Orthorhombic ZrNb6Au from first principles

This crystal was derived from TaNb6Au (Amm2) by replacing Ta by Zr.

The geometry is from r2SCAN (VASP, 500 eV cutoff) under symmetry constraints. Values from PBEsol (GPAW) and the machine-learned potential PET-MAD-S 1.6 follow a separate relaxation.

Computing times, on virtual CPUs of a shared Intel Xeon server
Method | k-points | One run
r2SCAN (VASP) | 10×6×6 | not given
r2SCAN (GPAW) | 10×6×6 | 4 min on 8 CPUs
PBEsol (GPAW) | 10×6×6 | 2.1 min on 8 CPUs
PET-MAD-S 1.6 | n/a | under 1 s on 1 CPU
One run is the wall time to compute the 8-atom cell from scratch, at fixed geometry with those k-points, plus any analysis of its bands, orbitals and charges, which differs between methods.

The density of states is a broadened average over interpolated bands, and can be 20% or more from the value at the Fermi level itself.

The crystal is orthorhombic (Amm2). Its primitive cell in POSCAR format:
ZrNb6Au
1.0
3.3836 0 0
0 4.6634 4.6607
0 -4.6634 4.6607
Nb Zr Au
6 1 1
Direct
0 0.4885 0.4885
0.5 0.2448 0.2448
0 0.4897 0.0055
0 0.0055 0.4897
0.5 0.7365 0.2569
0.5 0.2569 0.7365
0 0.9936 0.9936
0.5 0.7406 0.7406

Formation energy (eV/atom): r2SCAN gives −0.090, PBEsol gives −0.090, PET-MAD-S 1.6 gives −0.078
Volume per atom (Å³): r2SCAN gives 18.39, PBEsol gives 17.86, PET-MAD-S 1.6 gives 18.54
Bulk modulus (GPa): PET-MAD-S 1.6 gives 132
Density of states at E_F (states/eV per atom): r2SCAN gives 0.84, PBEsol gives 0.88

It has no band gap in r2SCAN, and the states at the Fermi level are mainly Nb d.

At 0 K, PET-MAD-S 1.6 finds no imaginary vibration in a supercell of 16 atoms.